Relaxed structures: Al8As3Sb5

In Al8As3Sb5, one Sb atom in 20 (site 2 of 4) was replaced by P or Bi. All runs used one cell of 64 atoms, in which the atoms and the lattice relaxed.

Al8As3Sb5 (Pm), relaxed in HSE06 (our DFT code):
{"group": "Pm", "cell": {"a": 5.974, "b": 8.465, "c": 8.473, "beta": 90.0}, "sites": [["Al", "1a", 0.0125, 0, 0.76], ["Al", "1a", 0.9776, 0, 0.2364], ["Al", "1b", 0.0306, 0.5, 0.7533], ["Al", "1b", 0.996, 0.5, 0.2484], ["Al", "2c", 0.4861, 0.2474, 0.5148], ["Al", "2c", 0.5044, 0.2383, 0.9862], ["As", "1a", 0.7502, 0, 0.99], ["As", "2c", 0.2495, 0.2458, 0.755], ["Sb", "1a", 0.7516, 0, 0.5064], ["Sb", "1b", 0.7493, 0.5, 0.9921], ["Sb", "1b", 0.7501, 0.5, 0.5089], ["Sb", "2c", 0.2511, 0.2455, 0.2463]]}

Al8As3Sb5 (Pm), relaxed in PBEsol (our DFT code):
{"group": "Pm", "cell": {"a": 5.961, "b": 8.451, "c": 8.459, "beta": 90.01}, "sites": [["Al", "1a", 0.0129, 0, 0.76], ["Al", "1a", 0.977, 0, 0.2358], ["Al", "1b", 0.0313, 0.5, 0.7534], ["Al", "1b", 0.9959, 0.5, 0.2484], ["Al", "2c", 0.4858, 0.2472, 0.5152], ["Al", "2c", 0.5045, 0.2381, 0.986], ["As", "1a", 0.7502, 0, 0.9894], ["As", "2c", 0.249, 0.2456, 0.7553], ["Sb", "1a", 0.7521, 0, 0.5064], ["Sb", "1b", 0.7489, 0.5, 0.9918], ["Sb", "1b", 0.7501, 0.5, 0.5092], ["Sb", "2c", 0.2516, 0.2453, 0.2463]]}

Al8As3Sb5 (Pm), relaxed in N12-SX (VASP):
{"group": "Pm", "cell": {"a": 5.973, "b": 8.463, "c": 8.472, "beta": 90.0}, "sites": [["Al", "1a", 0.0133, 0, 0.7604], ["Al", "1a", 0.9764, 0, 0.2354], ["Al", "1b", 0.0323, 0.5, 0.7534], ["Al", "1b", 0.9959, 0.5, 0.2484], ["Al", "2c", 0.4853, 0.2473, 0.5156], ["Al", "2c", 0.5046, 0.2377, 0.9856], ["As", "1a", 0.7502, 0, 0.9893], ["As", "2c", 0.2492, 0.2456, 0.7553], ["Sb", "1a", 0.7519, 0, 0.5065], ["Sb", "1b", 0.7491, 0.5, 0.9917], ["Sb", "1b", 0.7501, 0.5, 0.5094], ["Sb", "2c", 0.2514, 0.2452, 0.2462]]}

P substituting for Sb (site 2 of 4) in Al8As3Sb5 (Pm), 1 in 20, relaxed in HSE06 (our DFT code):
64
Lattice="0.0004 8.4353 8.439 -0.0004 -8.4356 8.4393 11.9071 -8.4349 0.0002" pbc="T T T"
Al 8.959 -6.426 0.109
Al 0.075 0.007 2.032
As 7.436 -6.363 2.058
Al 6.121 -4.227 2.057
As 1.482 -2.071 2.065
Al 8.851 -6.347 4.087
Sb 4.467 -4.218 4.136
Al 2.894 -2.087 4.093
Sb 10.465 -8.409 4.195
Sb 10.462 -4.245 4.182
Sb 4.433 0.029 4.189
Al 2.779 2.082 4.284
Al 11.883 -12.632 6.346
Al 5.926 -4.224 6.344
Al 0.105 4.037 6.349
Sb 7.449 -10.496 6.363
Al 5.814 -8.427 6.446
Al 11.904 -8.273 6.435
Sb 1.497 -6.369 6.364
Sb 7.454 -6.365 6.36
Sb 7.448 -2.074 6.361
Sb 1.494 -2.026 6.358
Al 5.812 -0.006 6.443
P 1.487 2.064 6.369
Al 2.885 2.02 8.385
Sb 10.414 -12.648 8.513
Al 8.98 -10.419 8.544
As 4.464 -8.434 8.533
As 10.465 -8.403 8.486
Sb 4.459 -4.215 8.513
Sb 10.454 -4.241 8.47
Al 8.973 -2.03 8.545
As 4.419 0.033 8.494
As 10.422 -0.005 8.526
Sb 4.421 4.193 8.48
Al 3.002 -10.446 8.551
Al 2.998 -6.423 8.595
Al 8.965 -6.422 8.56
Al 3.002 -2.006 8.552
Al 6.008 0.011 10.44
As 1.487 2.075 10.45
As 7.443 -10.508 10.505
Al 6.014 -8.426 10.486
As 7.438 -6.363 10.509
Al 0.185 -4.222 10.529
Al 6.12 -4.227 10.543
As 1.482 -2.071 10.504
As 7.44 -2.071 10.506
Al 0.075 0.007 10.457
Al 0.181 4.216 10.516
As 1.491 -6.363 10.579
Al 8.866 -10.544 12.544
Al 8.847 -6.35 12.539
Al 2.89 -2.09 12.534
Al 8.864 -2.063 12.544
Al 2.892 2.084 12.503
Sb 10.429 -8.439 12.6
Sb 4.422 -4.248 12.611
Sb 10.418 -4.212 12.582
Sb 4.474 -0.004 12.598
Sb 7.441 -6.365 14.799
Al 5.928 -4.208 14.782
Sb 1.489 -2.132 14.799
Al 11.777 -8.466 14.882

P substituting for Sb (site 2 of 4) in Al8As3Sb5 (Pm), 1 in 20, relaxed in r2SCAN (our DFT code):
64
Lattice="0.0001 8.4396 8.4482 0.0022 -8.4414 8.45 11.9097 -8.442 0.0025" pbc="T T T"
Al 8.96 -6.434 0.113
Al 0.076 0.006 2.031
As 7.437 -6.369 2.062
Al 6.126 -4.232 2.061
As 1.481 -2.072 2.067
Al 8.851 -6.353 4.09
Sb 4.469 -4.221 4.142
Al 2.893 -2.09 4.095
Sb 10.47 -8.416 4.202
Sb 10.464 -4.248 4.188
Sb 4.437 0.029 4.194
Al 2.779 2.082 4.284
Al 11.886 -12.642 6.356
Sb 7.455 -10.503 6.372
Al 11.905 -8.283 6.448
Sb 1.502 -6.374 6.373
Sb 7.459 -6.371 6.369
Al 5.929 -4.228 6.353
Sb 7.451 -2.076 6.369
Sb 1.498 -2.029 6.366
P 1.491 2.063 6.376
Al 0.104 4.04 6.356
Al 5.816 -8.433 6.458
Al 5.813 -0.008 6.455
Al 2.887 2.016 8.4
Sb 10.415 -12.658 8.528
As 4.468 -8.441 8.546
As 10.469 -8.41 8.5
Sb 4.459 -4.218 8.525
Sb 10.454 -4.245 8.484
As 4.421 0.033 8.506
As 10.424 -0.007 8.539
Sb 4.421 4.194 8.492
Al 3.005 -10.451 8.566
Al 8.983 -10.425 8.557
Al 3.001 -6.432 8.61
Al 8.967 -6.432 8.574
Al 3.003 -2.006 8.566
Al 8.974 -2.03 8.558
Al 6.012 0.01 10.45
As 7.445 -10.516 10.518
Al 6.019 -8.432 10.497
As 7.44 -6.369 10.522
Al 0.189 -4.226 10.542
As 1.481 -2.073 10.516
As 7.441 -2.075 10.519
Al 0.078 0.005 10.467
As 1.485 2.075 10.463
Al 0.184 4.217 10.529
As 1.491 -6.368 10.591
Al 6.125 -4.233 10.556
Al 2.891 -2.093 12.545
Al 2.893 2.083 12.513
Al 8.868 -10.553 12.558
Sb 10.436 -8.446 12.616
Al 8.849 -6.356 12.552
Sb 4.426 -4.252 12.625
Sb 10.421 -4.219 12.597
Al 8.865 -2.068 12.558
Sb 4.48 -0.006 12.613
Sb 7.448 -6.372 14.819
Al 5.932 -4.213 14.8
Sb 1.494 -2.132 14.817
Al 11.778 -8.475 14.906

P substituting for Sb (site 2 of 4) in Al8As3Sb5 (Pm), 1 in 20, relaxed in N12-SX (VASP):
64
Lattice="-0.003 8.4312 8.4375 -0.0002 -8.4304 8.4367 11.9059 -8.4327 -0.0026" pbc="T T T"
Al 8.958 -6.429 0.112
Al 0.079 0.007 2.028
As 7.432 -6.362 2.053
Al 6.128 -4.225 2.053
As 1.479 -2.068 2.061
Al 8.846 -6.346 4.077
Sb 4.467 -4.216 4.131
Al 2.888 -2.086 4.085
Sb 10.467 -8.404 4.192
Sb 10.462 -4.245 4.178
Sb 4.431 0.031 4.187
Al 2.768 2.08 4.288
Al 11.882 -12.628 6.342
Al 5.924 -4.223 6.342
Al 0.109 4.025 6.348
Sb 7.451 -10.489 6.36
Al 5.807 -8.422 6.45
Al 11.903 -8.263 6.436
Sb 1.499 -6.368 6.363
Sb 7.456 -6.364 6.357
Sb 7.447 -2.071 6.358
Sb 1.495 -2.022 6.357
Al 5.802 -0.007 6.447
P 1.487 2.06 6.368
Al 2.877 2.014 8.378
Sb 10.411 -12.642 8.513
Al 8.979 -10.408 8.545
As 4.462 -8.43 8.533
As 10.466 -8.399 8.483
Sb 4.455 -4.212 8.513
Sb 10.451 -4.241 8.467
Al 8.971 -2.026 8.546
As 4.414 0.036 8.495
As 10.418 -0.006 8.526
Sb 4.414 4.189 8.479
Al 3.002 -10.437 8.553
Al 2.996 -6.425 8.599
Al 8.964 -6.426 8.56
Al 3 -1.999 8.554
Al 0.077 0.007 10.45
Al 6.007 0.01 10.43
As 1.482 2.073 10.442
As 7.439 -10.501 10.498
Al 6.015 -8.422 10.479
As 7.433 -6.361 10.502
Al 0.193 -4.22 10.528
Al 6.124 -4.225 10.541
As 1.477 -2.068 10.498
As 7.434 -2.07 10.5
Al 0.188 4.214 10.514
As 1.489 -6.36 10.578
Al 8.86 -10.541 12.532
Al 8.839 -6.348 12.527
Al 2.883 -2.09 12.524
Al 8.856 -2.061 12.533
Al 2.884 2.083 12.493
Sb 10.428 -8.436 12.592
Sb 4.418 -4.248 12.603
Sb 10.414 -4.211 12.572
Sb 4.473 -0.005 12.592
Sb 7.439 -6.363 14.794
Al 5.923 -4.205 14.777
Sb 1.488 -2.131 14.796
Al 11.768 -8.464 14.883

Bi substituting for Sb (site 2 of 4) in Al8As3Sb5 (Pm), 1 in 20, relaxed in HSE06 (our DFT code):
64
Lattice="0.0004 8.4715 8.4814 0.0001 -8.4732 8.4831 11.9568 -8.4722 0.0013" pbc="T T T"
Al 8.993 -6.453 0.12
Al 3.016 -2.019 0.118
Al 0.074 -0.002 2.035
As 7.471 -6.391 2.08
Al 6.165 -4.234 2.099
As 1.493 -2.082 2.078
Al 8.883 -6.377 4.118
Al 2.905 -2.095 4.116
Sb 10.463 -8.478 4.182
Sb 4.484 -4.236 4.168
Sb 10.454 -4.231 4.158
Sb 4.502 -0.007 4.182
Al 11.933 -12.713 6.377
Sb 7.479 -10.555 6.394
Sb 1.5 -6.393 6.393
Sb 7.478 -6.394 6.394
Al 5.955 -4.235 6.376
Al 11.904 -4.197 6.375
Sb 1.501 -2.088 6.394
Sb 7.479 -2.079 6.394
Bi 1.508 2.08 6.392
Al 5.845 -8.475 6.479
Al 11.793 -8.508 6.482
Al 5.846 0.001 6.479
Sb 4.481 -4.238 8.549
Sb 10.458 -12.711 8.55
Al 8.989 -10.498 8.603
As 4.485 -8.474 8.568
As 10.453 -8.48 8.578
Al 3.017 -6.454 8.591
Al 8.992 -6.455 8.599
Sb 10.45 -4.232 8.558
Al 3.016 -2.021 8.601
Al 8.991 -2.016 8.602
As 4.496 -0.009 8.576
As 10.463 0.001 8.569
Al 3.045 2.016 8.642
Sb 4.489 4.241 8.555
Al 6.056 -8.475 10.515
As 1.49 -6.392 10.543
Al 0.074 -0.003 10.52
Al 6.059 -0.004 10.525
As 7.47 -10.555 10.561
As 7.471 -6.392 10.56
Al 0.182 -4.236 10.573
Al 6.166 -4.235 10.57
As 1.493 -2.083 10.56
As 7.471 -2.083 10.56
As 1.491 2.08 10.572
Al 0.184 4.236 10.574
Al 8.88 -10.564 12.597
Al 2.934 -6.377 12.552
Al 8.884 -6.378 12.597
Sb 4.495 -4.23 12.642
Sb 10.464 -4.239 12.648
Al 2.906 -2.096 12.598
Al 8.881 -2.102 12.596
Al 2.906 2.095 12.604
Sb 10.471 -8.472 12.671
Sb 4.493 0 12.671
Sb 7.481 -6.395 14.877
Al 5.955 -4.24 14.858
Sb 1.502 -2.068 14.876
Al 11.821 -8.467 14.962

Bi substituting for Sb (site 2 of 4) in Al8As3Sb5 (Pm), 1 in 20, relaxed in PBEsol (our DFT code):
64
Lattice="0.0005 8.459 8.4669 0.001 -8.4595 8.4674 11.9335 -8.4596 0.0013" pbc="T T T"
Al 8.978 -6.445 0.123
Al 3.01 -2.014 0.121
Al 0.076 -0.002 2.031
As 7.453 -6.381 2.076
Al 6.156 -4.227 2.093
As 1.486 -2.078 2.073
Al 8.866 -6.37 4.107
Sb 10.433 -4.224 4.149
Al 2.899 -2.09 4.105
Sb 10.448 -8.465 4.175
Sb 4.474 -4.23 4.158
Sb 4.497 -0.007 4.175
Al 11.911 -12.693 6.366
Sb 7.468 -10.537 6.382
Sb 1.501 -6.382 6.381
Sb 7.466 -6.384 6.383
Al 5.942 -4.229 6.365
Al 11.881 -4.192 6.364
Sb 1.501 -2.082 6.383
Sb 7.468 -2.075 6.383
Bi 1.509 2.077 6.38
Al 5.831 -8.462 6.47
Al 11.768 -8.493 6.474
Al 5.832 0.002 6.471
Sb 10.436 -12.69 8.535
Sb 4.468 -4.231 8.536
Sb 10.427 -4.226 8.544
Sb 4.476 4.235 8.542
Al 8.972 -10.481 8.591
As 4.477 -8.46 8.557
As 10.432 -8.467 8.567
Al 3.012 -6.446 8.577
Al 8.976 -6.447 8.587
Al 3.012 -2.016 8.588
Al 8.975 -2.011 8.59
As 4.488 -0.009 8.565
As 10.443 0 8.557
Al 3.04 2.011 8.628
As 7.452 -10.538 10.541
Al 6.047 -8.463 10.495
As 1.484 -6.382 10.523
As 7.453 -6.382 10.54
Al 6.158 -4.227 10.548
As 1.487 -2.079 10.54
As 7.453 -2.079 10.54
Al 0.076 -0.003 10.501
Al 6.049 -0.004 10.507
Al 0.186 -4.229 10.552
As 1.485 2.077 10.551
Al 0.187 4.23 10.553
Al 2.929 -6.368 12.525
Al 8.863 -10.545 12.569
Sb 10.456 -8.46 12.65
Al 8.868 -6.37 12.57
Sb 4.486 -4.222 12.618
Sb 10.444 -4.231 12.625
Al 2.901 -2.09 12.571
Al 8.864 -2.096 12.569
Sb 4.488 0.001 12.648
Al 2.899 2.09 12.578
Al 5.943 -4.234 14.833
Sb 1.503 -2.064 14.85
Al 11.798 -8.453 14.939
Sb 7.472 -6.384 14.85

Bi substituting for Sb (site 2 of 4) in Al8As3Sb5 (Pm), 1 in 20, relaxed in r2SCAN (our DFT code):
64
Lattice="0.0013 8.4793 8.4937 0.0029 -8.4784 8.4928 11.9571 -8.4801 0.0026" pbc="T T T"
Al 8.994 -6.462 0.125
Al 3.015 -2.018 0.122
Al 0.077 -0.002 2.035
As 7.469 -6.396 2.084
Al 6.168 -4.237 2.1
As 1.49 -2.083 2.08
Al 8.884 -6.384 4.12
Al 2.904 -2.096 4.117
Sb 10.469 -8.485 4.188
Sb 4.485 -4.239 4.172
Sb 10.455 -4.234 4.165
Sb 4.505 -0.006 4.188
Al 11.936 -12.723 6.386
Sb 7.484 -10.562 6.403
Sb 1.505 -6.397 6.401
Sb 7.483 -6.399 6.404
Al 5.956 -4.238 6.385
Al 11.906 -4.202 6.385
Sb 1.505 -2.086 6.403
Sb 7.484 -2.08 6.404
Bi 1.512 2.082 6.4
Al 5.844 -8.482 6.49
Al 11.793 -8.514 6.495
Al 5.844 0.001 6.491
Sb 10.459 -12.719 8.563
Al 8.991 -10.504 8.619
As 4.488 -8.479 8.581
As 10.456 -8.487 8.592
Al 3.018 -6.462 8.604
Al 8.994 -6.462 8.615
Sb 4.48 -4.24 8.563
Sb 10.45 -4.236 8.572
Al 3.018 -2.019 8.615
Al 8.993 -2.015 8.619
As 4.498 -0.008 8.59
As 10.465 0 8.584
Sb 4.487 4.245 8.569
Al 3.045 2.015 8.655
Al 6.061 -8.482 10.526
Al 0.078 -0.002 10.531
Al 6.062 -0.004 10.538
As 7.47 -10.562 10.575
As 1.491 -6.395 10.557
As 7.47 -6.396 10.574
Al 0.188 -4.238 10.585
Al 6.171 -4.237 10.583
As 1.493 -2.083 10.574
As 7.471 -2.084 10.575
As 1.491 2.083 10.585
Al 0.188 4.24 10.588
Al 8.882 -10.571 12.609
Al 2.935 -6.381 12.564
Al 8.887 -6.383 12.61
Al 2.907 -2.095 12.61
Al 8.882 -2.102 12.609
Al 2.906 2.097 12.617
Sb 10.479 -8.479 12.689
Sb 4.497 -4.232 12.658
Sb 10.467 -4.24 12.666
Sb 4.499 0.001 12.687
Sb 7.488 -6.398 14.897
Al 5.957 -4.242 14.878
Sb 1.508 -2.068 14.896
Al 11.824 -8.473 14.985

Bi substituting for Sb (site 2 of 4) in Al8As3Sb5 (Pm), 1 in 20, relaxed in N12-SX (VASP):
64
Lattice="0.0017 8.4659 8.4777 0.0008 -8.4687 8.4805 11.9517 -8.4667 0.0032" pbc="T T T"
Al 8.99 -6.456 0.127
Al 0.079 -0.001 2.03
As 7.465 -6.388 2.078
Al 6.172 -4.233 2.097
As 1.488 -2.08 2.075
Al 8.876 -6.374 4.109
Al 2.9 -2.095 4.107
Sb 10.465 -8.473 4.182
Sb 4.483 -4.234 4.162
Sb 10.451 -4.229 4.155
Sb 4.504 -0.007 4.181
Al 11.926 -12.705 6.375
Sb 7.48 -10.546 6.394
Sb 1.504 -6.392 6.392
Sb 7.481 -6.392 6.394
Al 5.952 -4.233 6.374
Al 11.903 -4.2 6.373
Sb 1.505 -2.085 6.393
Sb 7.481 -2.077 6.393
Bi 1.512 2.076 6.39
Al 5.836 -8.47 6.487
Al 11.787 -8.5 6.489
Al 5.837 -0.001 6.486
Sb 10.451 -12.702 8.553
Al 3.016 -10.478 8.605
Al 8.988 -10.484 8.606
As 4.485 -8.469 8.573
As 10.452 -8.474 8.582
Al 3.018 -6.458 8.598
Al 8.991 -6.458 8.605
Sb 4.476 -4.235 8.551
Sb 10.444 -4.23 8.558
Al 3.017 -2.013 8.604
Al 8.989 -2.008 8.605
As 4.494 -0.009 8.578
As 10.46 0 8.573
Al 3.042 2.009 8.64
Sb 4.483 4.238 8.555
Al 6.059 -8.469 10.508
As 1.487 -6.389 10.541
Al 0.08 -0.002 10.512
Al 6.061 -0.002 10.516
As 7.464 -10.548 10.556
As 7.465 -6.389 10.555
Al 0.193 -4.235 10.569
Al 6.174 -4.234 10.567
As 1.489 -2.081 10.554
As 7.465 -2.081 10.554
As 1.488 2.077 10.564
Al 0.194 4.232 10.57
Al 2.926 -6.374 12.546
Al 8.873 -10.559 12.587
Al 8.878 -6.375 12.586
Sb 4.492 -4.228 12.635
Sb 10.46 -4.236 12.641
Al 2.902 -2.095 12.586
Al 8.874 -2.1 12.585
Al 2.904 2.092 12.589
Sb 10.473 -8.469 12.668
Sb 4.498 -0.002 12.665
Sb 7.483 -6.393 14.873
Al 5.953 -4.237 14.853
Sb 1.507 -2.068 14.871
Al 11.811 -8.465 14.967
